Trigonal NaSrLaF6 from first principles

The starting structure is a calculated one, made by putting other elements into a structure from the Materials Project or the Crystallography Open Database and relaxing it with the learned potential PET-OMat.

How was it computed?
HSE06: hybrid DFT (our DFT code), gave the structure
SevenNet-0: machine-learned potential, relaxed for itself
PBEsol: plane-wave DFT (our DFT code), relaxed for itself

Computing times, on virtual CPUs of a shared AMD EPYC server
Method | k-points | One run
HSE06 (our DFT code) | 5×5×7 | 68 s on 2 CPUs
HSE06 (VASP) | 2×2×3 | not given
PBEsol (our DFT code) | 5×5×7 | 25 s on 1 CPU
r2SCAN (our DFT code) | 5×5×7 | 38 s on 1 CPU
r2SCAN+D3(BJ)-ATM (our DFT code) | 5×5×7 | 20 s on 1 CPU
DD-r2SCANH (our DFT code) | 3×3×4 | 72 s on 1 CPU
G0W0@HSE06 (VASP) | 2×2×3 | not given
evGW0@r2SCAN (VASP) | 2×2×3 | not given
SevenNet-0 | n/a | under 1 s on 1 CPU
One run is the wall time to compute the 9-atom cell from scratch, at fixed geometry with those k-points, plus any analysis of its bands, orbitals and charges, which differs between methods. One run of DD-r2SCANH (our DFT code) leaves out the run for its permittivity. Semilocal runs correct the energies, forces and stresses of HSE06 (VASP) for a coarse k-mesh, and a single run's time leaves them out.

Where are the atoms?
data_NaSrLaF6
_symmetry_space_group_name_H-M 'P3'
_symmetry_Int_Tables_number 143
_cell_length_a 6.223
_cell_length_b 6.223
_cell_length_c 3.845
_cell_angle_alpha 90
_cell_angle_beta 90
_cell_angle_gamma 120
loop_
_atom_site_label
_atom_site_fract_x
_atom_site_fract_y
_atom_site_fract_z
F1 0.306 0.3793 0.7375
F2 0.3935 0.0944 0.2232
Na1 0 0 0
Sr1 0.3333 0.6667 0.2396
La1 0.6667 0.3333 0.7222

Na has 6 F at 2.37 to 2.39 Å.

What does the calculation predict?
Formation energy (eV/atom): HSE06 gives −3.937, SevenNet-0 gives −3.762, PBEsol gives −3.793
Bulk modulus (GPa): SevenNet-0 gives 62, PBEsol gives 69
Shear modulus (GPa): SevenNet-0 gives 31, PBEsol gives 36

What is known of its stability?
At 0 K, PBEsol finds no imaginary vibration at the zone centre.